Relaxed structures: Fe7Co

One point defect at a time was put into Fe7Co: Fe vacancy (site 1 of 5); Fe vacancy (site 4 of 5); Co vacancy. The perfect cell has 32 atoms. Its lattice was held, and the atoms relaxed.

A neutral Fe vacancy (site 1 of 5) in Fe7Co (Pmmm), 32-atom cell, spin-polarized, relaxed in r2SCAN:
{"group": "Fmmm", "cell": {"a": 8.081, "b": 11.358, "c": 16.181}, "sites": [["Co", "16k", 0.25, 0.1261, 0.25], ["Fe", "4b", 0, 0, 0.5], ["Fe", "8c", 0, 0.25, 0.25], ["Fe", "8h", 0, 0.2424, 0.5], ["Fe", "8i", 0, 0, 0.2478], ["Fe", "16j", 0.25, 0.25, 0.1255], ["Fe", "16m", 0, 0.1198, 0.1176], ["Fe", "16m", 0, 0.1256, 0.3751], ["Fe", "16n", 0.2443, 0, 0.3708], ["Fe", "16o", 0.2366, 0.1187, 0]]}

A neutral Fe vacancy (site 1 of 5) in Fe7Co (Pmmm), 32-atom cell, spin-polarized, relaxed in PBEsol:
{"group": "Fmmm", "cell": {"a": 7.898, "b": 11.182, "c": 15.846}, "sites": [["Co", "16k", 0.25, 0.1257, 0.25], ["Fe", "4b", 0, 0, 0.5], ["Fe", "8c", 0, 0.25, 0.25], ["Fe", "8h", 0, 0.2472, 0.5], ["Fe", "8i", 0, 0, 0.2486], ["Fe", "16j", 0.25, 0.25, 0.1241], ["Fe", "16m", 0, 0.1225, 0.1213], ["Fe", "16m", 0, 0.1249, 0.375], ["Fe", "16n", 0.2483, 0, 0.3736], ["Fe", "16o", 0.2425, 0.1213, 0]]}

A neutral Fe vacancy (site 4 of 5) in Fe7Co (Pmmm), 32-atom cell, spin-polarized, relaxed in r2SCAN:
{"group": "Fmm2", "cell": {"a": 8.081, "b": 11.358, "c": 16.181}, "sites": [["Co", "8c", 0, 0.1237, 0.5], ["Co", "8c", 0, 0.125, 0.998], ["Fe", "4a", 0, 0, 0.1212], ["Fe", "4a", 0, 0, 0.3763], ["Fe", "4a", 0, 0, 0.6244], ["Fe", "8b", 0.25, 0.25, 0.252], ["Fe", "8b", 0.25, 0.25, 0.4987], ["Fe", "8c", 0, 0.1193, 0.7557], ["Fe", "8c", 0, 0.126, 0.2497], ["Fe", "8c", 0, 0.2434, 0.3783], ["Fe", "8c", 0, 0.2497, 0.123], ["Fe", "8d", 0.2443, 0, 0.2467], ["Fe", "8d", 0.2485, 0, 0.0018], ["Fe", "16e", 0.2359, 0.1189, 0.8734], ["Fe", "16e", 0.2493, 0.1261, 0.6253]]}

A neutral Fe vacancy (site 4 of 5) in Fe7Co (Pmmm), 32-atom cell, spin-polarized, relaxed in PBEsol:
{"group": "Fmm2", "cell": {"a": 7.898, "b": 11.182, "c": 15.846}, "sites": [["Co", "8c", 0, 0.1238, 0.9998], ["Co", "8c", 0, 0.1243, 0.5018], ["Fe", "4a", 0, 0, 0.1249], ["Fe", "4a", 0, 0, 0.3764], ["Fe", "4a", 0, 0, 0.8741], ["Fe", "8b", 0.25, 0.25, 0.0014], ["Fe", "8b", 0.25, 0.25, 0.2494], ["Fe", "8c", 0, 0.1216, 0.746], ["Fe", "8c", 0, 0.1255, 0.2502], ["Fe", "8c", 0, 0.2474, 0.1243], ["Fe", "8c", 0, 0.2493, 0.3762], ["Fe", "8d", 0.2481, 0, 0.2511], ["Fe", "8d", 0.2484, 0, 0.4993], ["Fe", "16e", 0.2425, 0.1218, 0.6255], ["Fe", "16e", 0.2493, 0.1256, 0.8748]]}

A neutral Co vacancy in Fe7Co (Pmmm), 32-atom cell, spin-polarized, relaxed in r2SCAN:
{"group": "Fmmm", "cell": {"a": 8.081, "b": 11.358, "c": 16.181}, "sites": [["Co", "4a", 0, 0, 0], ["Co", "8h", 0, 0.2463, 0], ["Fe", "8c", 0, 0.25, 0.25], ["Fe", "8i", 0, 0, 0.2521], ["Fe", "16j", 0.25, 0.25, 0.1252], ["Fe", "16k", 0.25, 0.1258, 0.25], ["Fe", "16m", 0, 0.1204, 0.3837], ["Fe", "16m", 0, 0.1256, 0.1228], ["Fe", "16n", 0.2458, 0, 0.1275], ["Fe", "16o", 0.2417, 0.1211, 0.5]]}

A neutral Co vacancy in Fe7Co (Pmmm), 32-atom cell, spin-polarized, relaxed in PBEsol:
{"group": "Fmmm", "cell": {"a": 7.898, "b": 11.182, "c": 15.846}, "sites": [["Co", "4b", 0, 0, 0.5], ["Co", "8h", 0, 0.2458, 0.5], ["Fe", "8c", 0, 0.25, 0.25], ["Fe", "8i", 0, 0, 0.2486], ["Fe", "16j", 0.25, 0.25, 0.124], ["Fe", "16k", 0.25, 0.1256, 0.25], ["Fe", "16m", 0, 0.1221, 0.1209], ["Fe", "16m", 0, 0.1248, 0.3749], ["Fe", "16n", 0.2484, 0, 0.374], ["Fe", "16o", 0.2418, 0.1212, 0]]}
